Relaxed structures: GaAlAs2

In GaAlAs2, a fraction x of the Al atoms was replaced by B. Every composition used one cell of 8 atoms with 2 of these sites, and the atoms and the lattice relaxed.

Ga2AlBAs4 (Pm), relaxed in PBE (GPAW):
{"group": "Pm", "cell": {"a": 5.563, "b": 3.883, "c": 7.813, "beta": 90.11}, "sites": [["Al", "1b", 0.5005, 0.5, 0.3933], ["As", "1a", 0.229, 0, 0.8478], ["As", "1a", 0.2309, 0, 0.4044], ["As", "1b", 0.7256, 0.5, 0.1254], ["As", "1b", 0.8058, 0.5, 0.6231], ["B", "1a", 0.0113, 0, 0.626], ["Ga", "1a", 0.9954, 0, 0.1257], ["Ga", "1b", 0.5015, 0.5, 0.8542]]}

GaBAs2 (Pmn21), relaxed in PBE (GPAW):
{"group": "Pmn2_1", "cell": {"a": 3.705, "b": 7.548, "c": 5.274}, "sites": [["As", "2a", 0, 0.155, 0.2067], ["As", "2a", 0, 0.598, 0.2848], ["B", "2a", 0, 0.3949, 0.008], ["Ga", "2a", 0, 0.861, 0.0005]]}
